Relaxed structures: In4Ga3N7

The amount of As in In4Ga3N7 was varied, by putting it in place of one N atom (site 1 of 4) in cells of 28 and 14 atoms. In each cell the atoms and the lattice relaxed.

In4Ga3N7 (I-4m2), relaxed in r2SCAN+SOC:
{"group": "I-4m2", "cell": {"a": 3.367, "c": 33.737}, "sites": [["Ga", "2b", 0, 0, 0.5], ["Ga", "4e", 0, 0, 0.219], ["In", "4e", 0, 0, 0.0703], ["In", "4e", 0, 0, 0.3513], ["N", "2d", 0, 0.5, 0.75], ["N", "4f", 0, 0.5, 0.0309], ["N", "4f", 0, 0.5, 0.1881], ["N", "4f", 0, 0.5, 0.6095]]}

In4Ga3N7 (I-4m2), relaxed in r2SCAN50:
{"group": "I-4m2", "cell": {"a": 3.326, "c": 33.288}, "sites": [["Ga", "2b", 0, 0, 0.5], ["Ga", "4e", 0, 0, 0.2189], ["In", "4e", 0, 0, 0.0703], ["In", "4e", 0, 0, 0.3514], ["N", "2d", 0, 0.5, 0.75], ["N", "4f", 0, 0.5, 0.0311], ["N", "4f", 0, 0.5, 0.1878], ["N", "4f", 0, 0.5, 0.6095]]}

As substituting for N (site 1 of 4) in In4Ga3N7 (I-4m2), 7.14% As, relaxed in r2SCAN:
28
Lattice="3.4447 3.4168 0 3.4446 -3.4168 0 -1.7223 -1.7084 -17.0897" pbc="T T T"
N 0 -1.708 -16.178
N 3.445 -1.708 -16.13
In 1.689 -1.708 -14.862
In 1.756 1.708 -14.862
N 1.722 -3.417 -13.552
N 1.722 0 -13.551
In 3.445 -3.231 -12.252
In 3.445 -0.186 -12.252
As 0 -1.708 -10.694
N 3.445 -1.708 -10.616
Ga 1.92 -1.708 -9.394
Ga 4.969 -1.708 -9.394
N 1.722 0 -8.331
N 5.167 0 -8.331
Ga 0 -0.042 -7.311
Ga 3.444 0.042 -7.311
N 3.445 -1.708 -6.323
N 3.445 1.708 -6.264
In 1.737 -1.709 -4.998
In 5.152 -1.707 -4.998
N 1.722 0 -3.697
N 5.167 0 -3.692
In 0.003 -0.003 -2.406
In 3.442 0.003 -2.406
N 3.445 -1.708 -1.097
N 3.445 1.708 -1.093
Ga 1.723 -1.717 -0.087
Ga 5.166 -1.7 -0.087

As substituting for N (site 1 of 4) in In4Ga3N7 (I-4m2), 7.14% As, relaxed in PBEsol:
28
Lattice="3.4406 3.4112 0 3.4405 -3.4112 0 -1.7203 -1.7056 -17.0572" pbc="T T T"
N 0 -1.706 -16.146
N 3.441 -1.706 -16.096
In 1.686 -1.705 -14.833
In 1.755 1.705 -14.833
N 1.72 -3.411 -13.527
N 1.72 0 -13.526
In 3.44 -3.226 -12.233
In 3.441 -0.185 -12.233
As 0 -1.706 -10.673
N 3.441 -1.706 -10.604
Ga 1.922 -1.706 -9.377
Ga 4.959 -1.706 -9.377
N 1.72 0 -8.315
N 5.161 0 -8.315
Ga 0 -0.043 -7.294
Ga 3.44 0.043 -7.294
N 3.441 -1.706 -6.308
N 3.441 1.706 -6.245
In 1.736 -1.707 -4.985
In 5.145 -1.704 -4.985
N 1.72 0 -3.688
N 5.161 0 -3.684
In 0.003 -0.003 -2.403
In 3.438 0.003 -2.403
N 3.441 -1.706 -1.097
N 3.441 1.706 -1.093
Ga 1.721 -1.714 -0.087
Ga 5.16 -1.697 -0.087

As substituting for N (site 1 of 4) in In4Ga3N7 (I-4m2), 7.14% As, relaxed in r2SCAN+SOC:
28
Lattice="3.4441 3.4164 0 3.4441 -3.4163 0 -1.7221 -1.7082 -17.0869" pbc="T T T"
N 0 -1.708 -16.175
N 3.444 -1.708 -16.127
In 1.689 -1.708 -14.859
In 1.755 1.708 -14.859
N 1.722 -3.416 -13.549
N 1.722 0 -13.549
In 3.444 -3.231 -12.25
In 3.444 -0.186 -12.25
As 0 -1.708 -10.693
N 3.444 -1.708 -10.614
Ga 1.92 -1.708 -9.392
Ga 4.969 -1.708 -9.392
N 1.722 0 -8.329
N 5.166 0 -8.329
Ga 0 -0.042 -7.309
Ga 3.444 0.042 -7.309
N 3.444 -1.708 -6.322
N 3.444 1.708 -6.262
In 1.737 -1.709 -4.997
In 5.151 -1.707 -4.997
N 1.722 0 -3.696
N 5.166 0 -3.692
In 0.003 -0.003 -2.406
In 3.442 0.003 -2.406
N 3.444 -1.708 -1.097
N 3.444 1.708 -1.093
Ga 1.723 -1.717 -0.087
Ga 5.165 -1.7 -0.087

As substituting for N (site 1 of 4) in In4Ga3N7 (I-4m2), 7.14% As, relaxed in r2SCAN50:
28
Lattice="3.4025 3.3826 0 3.4025 -3.3826 0 -1.7013 -1.6913 -16.7999" pbc="T T T"
N 0 -1.691 -15.897
N 3.403 -1.691 -15.853
In 1.669 -1.691 -14.606
In 1.733 1.691 -14.606
N 1.701 -3.383 -13.326
N 1.701 0 -13.325
In 3.402 -3.206 -12.039
In 3.403 -0.176 -12.039
As 0 -1.691 -10.516
N 3.403 -1.691 -10.459
Ga 1.901 -1.691 -9.24
Ga 4.904 -1.691 -9.24
N 1.701 0 -8.188
N 5.104 0 -8.188
Ga 0 -0.045 -7.188
Ga 3.402 0.045 -7.188
N 3.403 -1.691 -6.207
N 3.403 1.691 -6.147
In 1.716 -1.692 -4.912
In 5.089 -1.69 -4.912
N 1.701 0 -3.633
N 5.104 0 -3.629
In 0.002 -0.003 -2.364
In 3.4 0.003 -2.364
N 3.403 -1.691 -1.086
N 3.403 1.691 -1.082
Ga 1.702 -1.699 -0.083
Ga 5.103 -1.683 -0.083

As substituting for N (site 1 of 4) in In4Ga3N7 (I-4m2), 7.14% As, relaxed in HSE06:
28
Lattice="3.44 3.419 0 3.44 -3.419 0 -1.72 -1.7095 -17.0063" pbc="T T T"
N 0 -1.709 -16.092
N 3.44 -1.709 -16.046
In 1.687 -1.709 -14.784
In 1.753 1.709 -14.784
N 1.72 -3.419 -13.489
N 1.72 0 -13.489
In 3.44 -3.241 -12.19
In 3.44 -0.178 -12.19
As 0 -1.709 -10.646
N 3.44 -1.709 -10.586
Ga 1.922 -1.71 -9.356
Ga 4.958 -1.709 -9.356
N 1.72 0 -8.291
N 5.16 0 -8.29
Ga 0 -0.045 -7.274
Ga 3.44 0.045 -7.274
N 3.44 -1.709 -6.282
N 3.44 1.71 -6.221
In 1.735 -1.71 -4.97
In 5.145 -1.709 -4.97
N 1.72 0 -3.677
N 5.16 0 -3.673
In 0.003 -0.003 -2.395
In 3.437 0.003 -2.395
N 3.44 -1.709 -1.099
N 3.44 1.71 -1.095
Ga 1.721 -1.717 -0.084
Ga 5.159 -1.701 -0.084

As substituting for N (site 1 of 4) in In4Ga3N7 (I-4m2), 14.3% As, relaxed in r2SCAN:
14
Lattice="0 -3.4235 0 -3.5263 0 0 1.7632 -1.7117 -17.5145" pbc="T T T"
N 0 -1.712 -16.676
In -1.763 -1.712 -15.433
N -1.763 -3.423 -14.099
In 0 -3.423 -12.871
As 0 -1.712 -10.929
Ga -1.763 -1.712 -9.348
N -1.763 -3.423 -8.31
Ga 0 -3.423 -7.297
N 0 -1.712 -6.306
In -1.763 -1.712 -5.024
N -1.763 -3.423 -3.732
In 0 -3.423 -2.473
N 0 -1.712 -1.159
Ga -1.763 -1.712 -0.188

As substituting for N (site 1 of 4) in In4Ga3N7 (I-4m2), 14.3% As, relaxed in PBEsol:
14
Lattice="0 -3.4102 0 -3.5191 0 0 1.7596 -1.7051 -17.5224" pbc="T T T"
N 0 -1.705 -16.681
In -1.76 -1.705 -15.443
N -1.76 -3.41 -14.109
In 0 -3.41 -12.887
As 0 -1.705 -10.939
Ga -1.76 -1.705 -9.35
N -1.76 -3.41 -8.311
Ga 0 -3.41 -7.296
N 0 -1.705 -6.301
In -1.76 -1.705 -5.022
N -1.76 -3.41 -3.73
In 0 -3.41 -2.477
N 0 -1.705 -1.161
Ga -1.76 -1.705 -0.191

As substituting for N (site 1 of 4) in In4Ga3N7 (I-4m2), 14.3% As, relaxed in r2SCAN+SOC:
14
Lattice="0 -3.4227 0 -3.526 0 0 1.763 -1.7114 -17.5101" pbc="T T T"
N 0 -1.711 -16.671
In -1.763 -1.711 -15.429
N -1.763 -3.423 -14.095
In 0 -3.423 -12.868
As 0 -1.711 -10.927
Ga -1.763 -1.711 -9.346
N -1.763 -3.423 -8.308
Ga 0 -3.423 -7.295
N 0 -1.711 -6.304
In -1.763 -1.711 -5.023
N -1.763 -3.423 -3.73
In 0 -3.423 -2.472
N 0 -1.711 -1.159
Ga -1.763 -1.711 -0.188

As substituting for N (site 1 of 4) in In4Ga3N7 (I-4m2), 14.3% As, relaxed in HSE06:
14
Lattice="0 -3.4231 0 -3.5192 0 0 1.7596 -1.7115 -17.4728" pbc="T T T"
N 0 -1.712 -16.63
In -1.76 -1.712 -15.395
N -1.76 -3.423 -14.07
In 0 -3.423 -12.846
As 0 -1.712 -10.915
Ga -1.76 -1.712 -9.326
N -1.76 -3.423 -8.29
Ga 0 -3.423 -7.275
N 0 -1.712 -6.28
In -1.76 -1.712 -5.005
N -1.76 -3.423 -3.721
In 0 -3.423 -2.468
N 0 -1.712 -1.164
Ga -1.76 -1.712 -0.188
